Trigonal Nb4W2CoCu from first principles

This crystal was derived from Nb4W2RuCu (R-3m; itself made from Nb2WRu by substitution) by replacing Ru by Co.

Structure relaxed by r2SCAN in a DFT program. Relaxed separately: the hybrid HSE06, PBEsol and the machine-learned potential SevenNet-0.

Computing times, on virtual CPUs of a shared AMD EPYC server
Method | k-points | One run
r2SCAN | 11×11×11 | 2.4 min on 4 CPUs
PBEsol | 11×11×11 | 2.9 min on 2 CPUs
r2SCAN (second run) | 11×11×11 | 1.8 min on 2 CPUs
HISS | 9×9×9 | 2.1 min on 16 CPUs
HSE06 | 9×9×9 | 2.1 min on 16 CPUs
SevenNet-0 | n/a | under 1 s on 1 CPU
One run is the wall time to compute the 8-atom cell from scratch, at fixed geometry with those k-points, plus any analysis of its bands, orbitals and charges, which differs between methods.

r2SCAN tends to overstate a metal's moments. HSE06 tends to make a metal's bands too wide and its moments too large, so a GGA is often nearer to measurement. The density of states is a broadened average over interpolated bands, and can be 20% or more from the value at the Fermi level itself. The spins were started parallel, and another order may lie lower.

Property | r2SCAN | HSE06 | PBEsol | SevenNet-0
Formation energy (eV/atom) | 0.068 | 0.045 | 0.076 | 0.031
Spin moment per atom (μB) | 0.17 | 0.19 | 0.13 | n/a
Volume per atom (Å³) | 16.02 | 16.04 | 15.57 | 15.94
Bulk modulus (GPa) | 205 | n/a | 216 | 209
Density of states at E_F (states/eV per atom) | 0.68 | 0.50 | 0.80 | n/a
Shear modulus (GPa) | 72 | n/a | 71 | 28

It has no band gap in r2SCAN. It has none in HISS or HSE06 either.

At 0 K, PBEsol finds no imaginary vibration at the zone centre. In r2SCAN it is unstable against its elements.

The crystal is trigonal (R-3m). Its primitive cell in JSON:
{"lattice_angstrom": [[-2.2451, 3.8886, 0.0], [2.2451, 3.8886, 0.0], [-2.2451, -1.2962, -7.3391]], "species": ["Cu", "Nb", "Nb", "Nb", "Nb", "Co", "W", "W"], "fractional": [[0.5, 0.0, 0.5], [0.8768, 0.2464, 0.3696], [0.1232, 0.7536, 0.6304], [0.374, 0.252, 0.8779], [0.626, 0.748, 0.1221], [0.0, 0.0, 0.0], [0.249, 0.5021, 0.2531], [0.751, 0.4979, 0.7469]]}